Relaxed structures: Ca2FePtO6

In Ca2FePtO6, every Ca atom was replaced by Mg, Sr or Ba. Each began in the structure of Ca2FePtO6, and the atoms and the lattice relaxed within its symmetry.

Ca2FePtO6 (R-3), spin-polarized, relaxed in PBEsol (Quantum ESPRESSO):
{"group": "R-3", "cell": {"a": 5.468, "c": 12.726}, "sites": [["Ca", "6c", 0, 0, 0.247], ["Fe", "3a", 0, 0, 0], ["O", "18f", 0.0135, 0.5914, 0.7497], ["Pt", "3b", 0, 0, 0.5]]}

Mg2FePtO6 (R-3), spin-polarized, relaxed in PBEsol (Quantum ESPRESSO) (doubtful):
{"group": "R-3", "cell": {"a": 5.162, "c": 12.834}, "sites": [["Fe", "3a", 0, 0, 0], ["Mg", "6c", 0, 0, 0.2122], ["O", "18f", 0.026, 0.7202, 0.086], ["Pt", "3b", 0, 0, 0.5]]}

Sr2FePtO6 (R-3), spin-polarized, relaxed in PBEsol (Quantum ESPRESSO) (doubtful):
{"group": "R-3", "cell": {"a": 5.544, "c": 13.213}, "sites": [["Fe", "3a", 0, 0, 0], ["O", "18f", 0.009, 0.558, 0.7487], ["Pt", "3b", 0, 0, 0.5], ["Sr", "6c", 0, 0, 0.2498]]}

Ba2FePtO6 (Fm-3m), spin-polarized, relaxed in PBEsol (Quantum ESPRESSO):
{"group": "Fm-3m", "cell": {"a": 7.975}, "sites": [["Ba", "8c", 0.25, 0.25, 0.25], ["Fe", "4a", 0, 0, 0], ["O", "24e", 0, 0, 0.2475], ["Pt", "4b", 0, 0, 0.5]]}

Sr2FePtO6 (R-3), held on the lattice of Ca2FePtO6, spin-polarized, relaxed in r2SCAN (VASP):
{"group": "R-3", "cell": {"a": 5.511, "c": 12.904}, "sites": [["Fe", "3a", 0, 0, 0], ["O", "18f", 0.007, 0.5514, 0.7493], ["Pt", "3b", 0, 0, 0.5], ["Sr", "6c", 0, 0, 0.25]]}

Sr2FePtO6 (R-3), held on the lattice of Ca2FePtO6, spin-polarized, relaxed in PBEsol (Quantum ESPRESSO):
{"group": "R-3", "cell": {"a": 5.468, "c": 12.728}, "sites": [["Fe", "3a", 0, 0, 0], ["O", "18f", 0.0121, 0.5635, 0.749], ["Pt", "3b", 0, 0, 0.5], ["Sr", "6c", 0, 0, 0.2501]]}
